Relaxed structures: Pt3SSe3Te2

In Pt3SSe3Te2, every Pt atom was replaced by Ti, Zr or Sn. Each began in the structure of Pt3SSe3Te2, and the atoms and the lattice relaxed within its symmetry.

Pt3SSe3Te2 (P3m1), relaxed in r2SCAN+D3(BJ) (our DFT code):
{"group": "P3m1", "cell": {"a": 3.796, "c": 15.967}, "sites": [["Pt", "1a", 0, 0, 0.0268], ["Pt", "1a", 0, 0, 0.3395], ["Pt", "1a", 0, 0, 0.6361], ["S", "1b", "1/3", "2/3", 0.41], ["Se", "1b", "1/3", "2/3", 0.1087], ["Se", "1c", "2/3", "1/3", 0.2619], ["Se", "1c", "2/3", "1/3", 0.5544], ["Te", "1b", "1/3", "2/3", 0.7267], ["Te", "1c", "2/3", "1/3", 0.9359]]}

Pt3SSe3Te2 (P3m1), relaxed in rVV10 (our DFT code):
{"group": "P3m1", "cell": {"a": 3.892, "c": 15.787}, "sites": [["Pt", "1a", 0, 0, 0.0211], ["Pt", "1a", 0, 0, 0.339], ["Pt", "1a", 0, 0, 0.6423], ["S", "1b", "1/3", "2/3", 0.4116], ["Se", "1b", "1/3", "2/3", 0.1058], ["Se", "1c", "2/3", "1/3", 0.2591], ["Se", "1c", "2/3", "1/3", 0.5579], ["Te", "1b", "1/3", "2/3", 0.7348], ["Te", "1c", "2/3", "1/3", 0.9283]]}

Pt3SSe3Te2 (P3m1), relaxed in LDA (VASP) (doubtful: it relaxed to a cell whose proportions differ from the given one's by over 8%):
{"group": "P3m1", "cell": {"a": 3.821, "c": 14.511}, "sites": [["Pt", "1a", 0, 0, 0.0186], ["Pt", "1a", 0, 0, 0.3393], ["Pt", "1a", 0, 0, 0.6451], ["S", "1b", "1/3", "2/3", 0.414], ["Se", "1b", "1/3", "2/3", 0.1068], ["Se", "1c", "2/3", "1/3", 0.2564], ["Se", "1c", "2/3", "1/3", 0.5568], ["Te", "1b", "1/3", "2/3", 0.7411], ["Te", "1c", "2/3", "1/3", 0.922]]}

Pt3SSe3Te2 (P3m1), relaxed in BEEF-vdW (VASP):
{"group": "P3m1", "cell": {"a": 3.852, "c": 16.845}, "sites": [["Pt", "1a", 0, 0, 0.0265], ["Pt", "1a", 0, 0, 0.3394], ["Pt", "1a", 0, 0, 0.6364], ["S", "1b", "1/3", "2/3", 0.4072], ["Se", "1b", "1/3", "2/3", 0.1055], ["Se", "1c", "2/3", "1/3", 0.2646], ["Se", "1c", "2/3", "1/3", 0.5576], ["Te", "1b", "1/3", "2/3", 0.7236], ["Te", "1c", "2/3", "1/3", 0.9391]]}

Pt3SSe3Te2 (P3m1), relaxed in HSE06+D3(BJ) (our DFT code) (doubtful: it relaxed to a cell whose proportions differ from the given one's by over 8%):
{"group": "P3m1", "cell": {"a": 3.793, "c": 14.375}, "sites": [["Pt", "1a", 0, 0, 0.0162], ["Pt", "1a", 0, 0, 0.3389], ["Pt", "1a", 0, 0, 0.6476], ["S", "1b", "1/3", "2/3", 0.415], ["Se", "1b", "1/3", "2/3", 0.105], ["Se", "1c", "2/3", "1/3", 0.2552], ["Se", "1c", "2/3", "1/3", 0.5589], ["Te", "1b", "1/3", "2/3", 0.7441], ["Te", "1c", "2/3", "1/3", 0.9191]]}

Pt3SSe3Te2 (P3m1), relaxed in rev-vdW-DF2 (CP2K):
{"group": "P3m1", "cell": {"a": 3.854, "c": 15.889}, "sites": [["Pt", "1a", 0, 0, 0.0256], ["Pt", "1a", 0, 0, 0.3399], ["Pt", "1a", 0, 0, 0.6372], ["S", "1b", "1/3", "2/3", 0.4111], ["Se", "1b", "1/3", "2/3", 0.1085], ["Se", "1c", "2/3", "1/3", 0.2607], ["Se", "1c", "2/3", "1/3", 0.5544], ["Te", "1b", "1/3", "2/3", 0.7308], ["Te", "1c", "2/3", "1/3", 0.9317]]}

Ti3SSe3Te2 (P3m1), relaxed in r2SCAN+D3(BJ) (our DFT code):
{"group": "P3m1", "cell": {"a": 3.579, "c": 18.865}, "sites": [["S", "1b", "1/3", "2/3", 0.4087], ["Se", "1b", "1/3", "2/3", 0.0997], ["Se", "1c", "2/3", "1/3", 0.2584], ["Se", "1c", "2/3", "1/3", 0.5646], ["Te", "1b", "1/3", "2/3", 0.7384], ["Te", "1c", "2/3", "1/3", 0.9258], ["Ti", "1a", 0, 0, 0.0238], ["Ti", "1a", 0, 0, 0.3403], ["Ti", "1a", 0, 0, 0.6404]]}

Ti3SSe3Te2 (P3m1), relaxed in rVV10 (our DFT code):
{"group": "P3m1", "cell": {"a": 3.624, "c": 19.001}, "sites": [["S", "1b", "1/3", "2/3", 0.4091], ["Se", "1b", "1/3", "2/3", 0.1009], ["Se", "1c", "2/3", "1/3", 0.2576], ["Se", "1c", "2/3", "1/3", 0.5633], ["Te", "1b", "1/3", "2/3", 0.7391], ["Te", "1c", "2/3", "1/3", 0.925], ["Ti", "1a", 0, 0, 0.0243], ["Ti", "1a", 0, 0, 0.3409], ["Ti", "1a", 0, 0, 0.6399]]}

Ti3SSe3Te2 (P3m1), relaxed in LDA (VASP):
{"group": "P3m1", "cell": {"a": 3.485, "c": 18.363}, "sites": [["S", "1b", "1/3", "2/3", 0.4115], ["Se", "1b", "1/3", "2/3", 0.1047], ["Se", "1c", "2/3", "1/3", 0.2548], ["Se", "1c", "2/3", "1/3", 0.5598], ["Te", "1b", "1/3", "2/3", 0.7406], ["Te", "1c", "2/3", "1/3", 0.9239], ["Ti", "1a", 0, 0, 0.0253], ["Ti", "1a", 0, 0, 0.3402], ["Ti", "1a", 0, 0, 0.6392]]}

Ti3SSe3Te2 (P3m1), relaxed in BEEF-vdW (VASP):
{"group": "P3m1", "cell": {"a": 3.61, "c": 20.031}, "sites": [["S", "1b", "1/3", "2/3", 0.4031], ["Se", "1b", "1/3", "2/3", 0.095], ["Se", "1c", "2/3", "1/3", 0.26], ["Se", "1c", "2/3", "1/3", 0.571], ["Te", "1b", "1/3", "2/3", 0.7372], ["Te", "1c", "2/3", "1/3", 0.9288], ["Ti", "1a", 0, 0, 0.0227], ["Ti", "1a", 0, 0, 0.3389], ["Ti", "1a", 0, 0, 0.6434]]}

Ti3SSe3Te2 (P3m1), relaxed in HSE06+D3(BJ) (our DFT code):
{"group": "P3m1", "cell": {"a": 3.511, "c": 18.023}, "sites": [["S", "1b", "1/3", "2/3", 0.4122], ["Se", "1b", "1/3", "2/3", 0.1011], ["Se", "1c", "2/3", "1/3", 0.2543], ["Se", "1c", "2/3", "1/3", 0.5635], ["Te", "1b", "1/3", "2/3", 0.7453], ["Te", "1c", "2/3", "1/3", 0.9193], ["Ti", "1a", 0, 0, 0.0207], ["Ti", "1a", 0, 0, 0.3398], ["Ti", "1a", 0, 0, 0.6439]]}

Zr3SSe3Te2 (P3m1), relaxed in r2SCAN+D3(BJ) (our DFT code):
{"group": "P3m1", "cell": {"a": 3.826, "c": 19.026}, "sites": [["S", "1b", "1/3", "2/3", 0.4097], ["Se", "1b", "1/3", "2/3", 0.0968], ["Se", "1c", "2/3", "1/3", 0.2564], ["Se", "1c", "2/3", "1/3", 0.5681], ["Te", "1b", "1/3", "2/3", 0.7458], ["Te", "1c", "2/3", "1/3", 0.9191], ["Zr", "1a", 0, 0, 0.0181], ["Zr", "1a", 0, 0, 0.3393], ["Zr", "1a", 0, 0, 0.6468]]}

Zr3SSe3Te2 (P3m1), relaxed in rVV10 (our DFT code):
{"group": "P3m1", "cell": {"a": 3.859, "c": 19.064}, "sites": [["S", "1b", "1/3", "2/3", 0.4107], ["Se", "1b", "1/3", "2/3", 0.0988], ["Se", "1c", "2/3", "1/3", 0.2551], ["Se", "1c", "2/3", "1/3", 0.566], ["Te", "1b", "1/3", "2/3", 0.7468], ["Te", "1c", "2/3", "1/3", 0.918], ["Zr", "1a", 0, 0, 0.0187], ["Zr", "1a", 0, 0, 0.3398], ["Zr", "1a", 0, 0, 0.6461]]}

Zr3SSe3Te2 (P3m1), relaxed in LDA (VASP):
{"group": "P3m1", "cell": {"a": 3.721, "c": 18.456}, "sites": [["S", "1b", "1/3", "2/3", 0.413], ["Se", "1b", "1/3", "2/3", 0.1004], ["Se", "1c", "2/3", "1/3", 0.2519], ["Se", "1c", "2/3", "1/3", 0.565], ["Te", "1b", "1/3", "2/3", 0.7517], ["Te", "1c", "2/3", "1/3", 0.9137], ["Zr", "1a", 0, 0, 0.0173], ["Zr", "1a", 0, 0, 0.3389], ["Zr", "1a", 0, 0, 0.648]]}

Zr3SSe3Te2 (P3m1), relaxed in BEEF-vdW (VASP):
{"group": "P3m1", "cell": {"a": 3.85, "c": 20.262}, "sites": [["S", "1b", "1/3", "2/3", 0.4058], ["Se", "1b", "1/3", "2/3", 0.0893], ["Se", "1c", "2/3", "1/3", 0.2603], ["Se", "1c", "2/3", "1/3", 0.5755], ["Te", "1b", "1/3", "2/3", 0.7447], ["Te", "1c", "2/3", "1/3", 0.9201], ["Zr", "1a", 0, 0, 0.0145], ["Zr", "1a", 0, 0, 0.3395], ["Zr", "1a", 0, 0, 0.6503]]}

Zr3SSe3Te2 (P3m1), relaxed in HSE06+D3(BJ) (our DFT code):
{"group": "P3m1", "cell": {"a": 3.756, "c": 18.212}, "sites": [["S", "1b", "1/3", "2/3", 0.4135], ["Se", "1b", "1/3", "2/3", 0.0991], ["Se", "1c", "2/3", "1/3", 0.2521], ["Se", "1c", "2/3", "1/3", 0.566], ["Te", "1b", "1/3", "2/3", 0.7523], ["Te", "1c", "2/3", "1/3", 0.9128], ["Zr", "1a", 0, 0, 0.0158], ["Zr", "1a", 0, 0, 0.3392], ["Zr", "1a", 0, 0, 0.6493]]}

Sn3SSe3Te2 (P3m1), relaxed in r2SCAN+D3(BJ) (our DFT code):
{"group": "P3m1", "cell": {"a": 3.888, "c": 19.018}, "sites": [["S", "1b", "1/3", "2/3", 0.4122], ["Se", "1b", "1/3", "2/3", 0.0992], ["Se", "1c", "2/3", "1/3", 0.2575], ["Se", "1c", "2/3", "1/3", 0.5647], ["Sn", "1a", 0, 0, 0.0172], ["Sn", "1a", 0, 0, 0.3387], ["Sn", "1a", 0, 0, 0.6464], ["Te", "1b", "1/3", "2/3", 0.7433], ["Te", "1c", "2/3", "1/3", 0.9207]]}

Sn3SSe3Te2 (P3m1), relaxed in rVV10 (our DFT code):
{"group": "P3m1", "cell": {"a": 3.981, "c": 18.5}, "sites": [["S", "1b", "1/3", "2/3", 0.4168], ["Se", "1b", "1/3", "2/3", 0.1063], ["Se", "1c", "2/3", "1/3", 0.2531], ["Se", "1c", "2/3", "1/3", 0.5577], ["Sn", "1a", 0, 0, 0.0196], ["Sn", "1a", 0, 0, 0.3391], ["Sn", "1a", 0, 0, 0.6437], ["Te", "1b", "1/3", "2/3", 0.7492], ["Te", "1c", "2/3", "1/3", 0.9145]]}

Sn3SSe3Te2 (P3m1), relaxed in LDA (VASP):
{"group": "P3m1", "cell": {"a": 3.849, "c": 17.831}, "sites": [["S", "1b", "1/3", "2/3", 0.4188], ["Se", "1b", "1/3", "2/3", 0.1056], ["Se", "1c", "2/3", "1/3", 0.2515], ["Se", "1c", "2/3", "1/3", 0.5582], ["Sn", "1a", 0, 0, 0.0171], ["Sn", "1a", 0, 0, 0.3392], ["Sn", "1a", 0, 0, 0.6461], ["Te", "1b", "1/3", "2/3", 0.7547], ["Te", "1c", "2/3", "1/3", 0.9088]]}

Sn3SSe3Te2 (P3m1), relaxed in BEEF-vdW (VASP):
{"group": "P3m1", "cell": {"a": 3.953, "c": 20.358}, "sites": [["S", "1b", "1/3", "2/3", 0.4079], ["Se", "1b", "1/3", "2/3", 0.0901], ["Se", "1c", "2/3", "1/3", 0.2608], ["Se", "1c", "2/3", "1/3", 0.5743], ["Sn", "1a", 0, 0, 0.012], ["Sn", "1a", 0, 0, 0.3382], ["Sn", "1a", 0, 0, 0.6522], ["Te", "1b", "1/3", "2/3", 0.7455], ["Te", "1c", "2/3", "1/3", 0.9189]]}

Sn3SSe3Te2 (P3m1), relaxed in HSE06+D3(BJ) (our DFT code):
{"group": "P3m1", "cell": {"a": 3.844, "c": 18.115}, "sites": [["S", "1b", "1/3", "2/3", 0.4148], ["Se", "1b", "1/3", "2/3", 0.1014], ["Se", "1c", "2/3", "1/3", 0.2541], ["Se", "1c", "2/3", "1/3", 0.5628], ["Sn", "1a", 0, 0, 0.0158], ["Sn", "1a", 0, 0, 0.3386], ["Sn", "1a", 0, 0, 0.648], ["Te", "1b", "1/3", "2/3", 0.7482], ["Te", "1c", "2/3", "1/3", 0.9161]]}

Sn3SSe3Te2 (P3m1), relaxed in rev-vdW-DF2 (CP2K):
{"group": "P3m1", "cell": {"a": 4.008, "c": 18.216}, "sites": [["S", "1b", "1/3", "2/3", 0.4195], ["Se", "1b", "1/3", "2/3", 0.109], ["Se", "1c", "2/3", "1/3", 0.2541], ["Se", "1c", "2/3", "1/3", 0.5532], ["Sn", "1a", 0, 0, 0.0214], ["Sn", "1a", 0, 0, 0.3406], ["Sn", "1a", 0, 0, 0.6403], ["Te", "1b", "1/3", "2/3", 0.7432], ["Te", "1c", "2/3", "1/3", 0.9187]]}

Sn3SSe3Te2 (P3m1), held on the lattice of Pt3SSe3Te2, relaxed in r2SCAN+D3(BJ) (our DFT code):
{"group": "P3m1", "cell": {"a": 3.796, "c": 15.968}, "sites": [["S", "1b", "1/3", "2/3", 0.4247], ["Se", "1b", "1/3", "2/3", 0.1151], ["Se", "1c", "2/3", "1/3", 0.2461], ["Se", "1c", "2/3", "1/3", 0.5485], ["Sn", "1a", 0, 0, 0.0202], ["Sn", "1a", 0, 0, 0.3401], ["Sn", "1a", 0, 0, 0.6426], ["Te", "1b", "1/3", "2/3", 0.7573], ["Te", "1c", "2/3", "1/3", 0.9055]]}

Sn3SSe3Te2 (P3m1), held on the lattice of Pt3SSe3Te2, relaxed in rVV10 (our DFT code):
{"group": "P3m1", "cell": {"a": 3.892, "c": 15.788}, "sites": [["S", "1b", "1/3", "2/3", 0.4274], ["Se", "1b", "1/3", "2/3", 0.1191], ["Se", "1c", "2/3", "1/3", 0.2433], ["Se", "1c", "2/3", "1/3", 0.5447], ["Sn", "1a", 0, 0, 0.0215], ["Sn", "1a", 0, 0, 0.3403], ["Sn", "1a", 0, 0, 0.6411], ["Te", "1b", "1/3", "2/3", 0.7593], ["Te", "1c", "2/3", "1/3", 0.9033]]}

Sn3SSe3Te2 (P3m1), held on the lattice of Pt3SSe3Te2, relaxed in LDA (VASP) (doubtful: it relaxed to a cell whose proportions differ from the given one's by over 8%):
{"group": "P3m1", "cell": {"a": 3.82, "c": 14.51}, "sites": [["S", "1b", "1/3", "2/3", 0.4315], ["Se", "1b", "1/3", "2/3", 0.125], ["Se", "1c", "2/3", "1/3", 0.2417], ["Se", "1c", "2/3", "1/3", 0.5373], ["Sn", "1a", 0, 0, 0.0239], ["Sn", "1a", 0, 0, 0.3419], ["Sn", "1a", 0, 0, 0.6374], ["Te", "1b", "1/3", "2/3", 0.7584], ["Te", "1c", "2/3", "1/3", 0.9028]]}

Sn3SSe3Te2 (P3m1), held on the lattice of Pt3SSe3Te2, relaxed in BEEF-vdW (VASP):
{"group": "P3m1", "cell": {"a": 3.852, "c": 16.871}, "sites": [["S", "1b", "1/3", "2/3", 0.4227], ["Se", "1b", "1/3", "2/3", 0.1128], ["Se", "1c", "2/3", "1/3", 0.2473], ["Se", "1c", "2/3", "1/3", 0.5512], ["Sn", "1a", 0, 0, 0.0196], ["Sn", "1a", 0, 0, 0.3397], ["Sn", "1a", 0, 0, 0.6435], ["Te", "1b", "1/3", "2/3", 0.7581], ["Te", "1c", "2/3", "1/3", 0.9051]]}

Sn3SSe3Te2 (P3m1), held on the lattice of Pt3SSe3Te2, relaxed in HSE06+D3(BJ) (our DFT code) (doubtful: it relaxed to a cell whose proportions differ from the given one's by over 8%):
{"group": "P3m1", "cell": {"a": 3.794, "c": 14.379}, "sites": [["S", "1b", "1/3", "2/3", 0.4296], ["Se", "1b", "1/3", "2/3", 0.1224], ["Se", "1c", "2/3", "1/3", 0.2435], ["Se", "1c", "2/3", "1/3", 0.54], ["Sn", "1a", 0, 0, 0.023], ["Sn", "1a", 0, 0, 0.342], ["Sn", "1a", 0, 0, 0.6383], ["Te", "1b", "1/3", "2/3", 0.7575], ["Te", "1c", "2/3", "1/3", 0.9038]]}
